Relaxed structures: HgSnBi2

In HgSnBi2, every Hg atom was replaced by Mg, Zn or Cd. Each began in the structure of HgSnBi2, and the atoms and the lattice relaxed within its symmetry.

HgSnBi2 (Pmmn), unstable to distortion according to a learned potential, relaxed in PBEsol (VASP):
{"group": "Pmmn", "origin": 2, "cell": {"a": 3.286, "b": 6.152, "c": 11.335}, "sites": [["Bi", "2b", 0.25, 0.75, 0.3634], ["Bi", "2b", 0.25, 0.75, 0.8692], ["Hg", "2a", 0.25, 0.25, 0.8857], ["Sn", "2a", 0.25, 0.25, 0.3849]]}

MgSnBi2 (Pmmn), relaxed in PBEsol (VASP):
{"group": "Pmmn", "origin": 2, "cell": {"a": 3.41, "b": 6.129, "c": 10.841}, "sites": [["Bi", "2b", 0.25, 0.75, 0.3597], ["Bi", "2b", 0.25, 0.75, 0.8722], ["Mg", "2a", 0.25, 0.25, 0.8878], ["Sn", "2a", 0.25, 0.25, 0.3849]]}

ZnSnBi2 (Pmmn), unstable to distortion according to a learned potential, relaxed in PBEsol (VASP):
{"group": "Pmmn", "origin": 2, "cell": {"a": 3.343, "b": 5.937, "c": 10.7}, "sites": [["Bi", "2b", 0.25, 0.75, 0.3323], ["Bi", "2b", 0.25, 0.75, 0.8754], ["Sn", "2a", 0.25, 0.25, 0.4007], ["Zn", "2a", 0.25, 0.25, 0.899]]}

CdSnBi2 (Pmmn), unstable to distortion according to a learned potential, relaxed in PBEsol (VASP):
{"group": "Pmmn", "origin": 2, "cell": {"a": 3.279, "b": 6.167, "c": 11.255}, "sites": [["Bi", "2b", 0.25, 0.75, 0.3686], ["Bi", "2b", 0.25, 0.75, 0.8805], ["Cd", "2a", 0.25, 0.25, 0.8757], ["Sn", "2a", 0.25, 0.25, 0.3744]]}

CdSnBi2 (Pmmn), held on the lattice of HgSnBi2, relaxed in r2SCAN (VASP):
{"group": "Pmmn", "origin": 2, "cell": {"a": 3.335, "b": 6.204, "c": 11.538}, "sites": [["Bi", "2b", 0.25, 0.75, 0.3712], ["Bi", "2b", 0.25, 0.75, 0.8792], ["Cd", "2a", 0.25, 0.25, 0.8746], ["Sn", "2a", 0.25, 0.25, 0.3729]]}

CdSnBi2 (Pmmn), held on the lattice of HgSnBi2, relaxed in PBEsol (VASP):
{"group": "Pmmn", "origin": 2, "cell": {"a": 3.286, "b": 6.154, "c": 11.332}, "sites": [["Bi", "2b", 0.25, 0.75, 0.369], ["Bi", "2b", 0.25, 0.75, 0.8804], ["Cd", "2a", 0.25, 0.25, 0.8756], ["Sn", "2a", 0.25, 0.25, 0.3745]]}
